Relaxed structures: Sc2AgSi2

One point defect at a time was put into Sc2AgSi2: Sc-on-Ag antisite; Xe interstitial. The perfect cell has 30 atoms. Its lattice was held, and the atoms relaxed.

A neutral Sc-on-Ag antisite in Sc2AgSi2 (P4/mbm), 30-atom cell, relaxed in r2SCAN:
{"group": "P4/m", "cell": {"a": 6.672, "c": 12.003}, "sites": [["Ag", "1c", 0.5, 0.5, 0], ["Ag", "2g", 0, 0, 0.3195], ["Ag", "2h", 0.5, 0.5, 0.3417], ["Sc", "1a", 0, 0, 0], ["Sc", "4k", 0.1718, 0.6763, 0.5], ["Sc", "8l", 0.1783, 0.6699, 0.1681], ["Si", "4j", 0.1245, 0.3749, 0], ["Si", "8l", 0.1238, 0.3765, 0.3342]]}

A neutral Sc-on-Ag antisite in Sc2AgSi2 (P4/mbm), 30-atom cell, relaxed in PBEsol:
{"group": "P4/m", "cell": {"a": 6.589, "c": 11.953}, "sites": [["Ag", "1c", 0.5, 0.5, 0], ["Ag", "2g", 0, 0, 0.3219], ["Ag", "2h", 0.5, 0.5, 0.3407], ["Sc", "1a", 0, 0, 0], ["Sc", "4k", 0.1703, 0.6753, 0.5], ["Sc", "8l", 0.1768, 0.6691, 0.1679], ["Si", "4j", 0.1275, 0.3744, 0], ["Si", "8l", 0.1259, 0.3747, 0.334]]}

A neutral Xe interstitial in Sc2AgSi2 (P4/mbm), 30-atom cell, relaxed in r2SCAN:
{"group": "P4/m", "cell": {"a": 6.672, "c": 12.003}, "sites": [["Ag", "1b", 0, 0, 0.5], ["Ag", "1d", 0.5, 0.5, 0.5], ["Ag", "2g", 0, 0, 0.2417], ["Ag", "2h", 0.5, 0.5, 0.1763], ["Sc", "4j", 0.196, 0.3614, 0], ["Sc", "8l", 0.1809, 0.3337, 0.3386], ["Si", "4k", 0.1216, 0.6248, 0.5], ["Si", "8l", 0.1244, 0.6228, 0.1736], ["Xe", "1a", 0, 0, 0]]}

A neutral Xe interstitial in Sc2AgSi2 (P4/mbm), 30-atom cell, relaxed in PBEsol:
{"group": "P4/m", "cell": {"a": 6.589, "c": 11.953}, "sites": [["Ag", "1b", 0, 0, 0.5], ["Ag", "1d", 0.5, 0.5, 0.5], ["Ag", "2g", 0, 0, 0.2408], ["Ag", "2h", 0.5, 0.5, 0.1755], ["Sc", "4j", 0.1945, 0.362, 0], ["Sc", "8l", 0.1803, 0.3359, 0.3385], ["Si", "4k", 0.1234, 0.627, 0.5], ["Si", "8l", 0.125, 0.6266, 0.1733], ["Xe", "1a", 0, 0, 0]]}
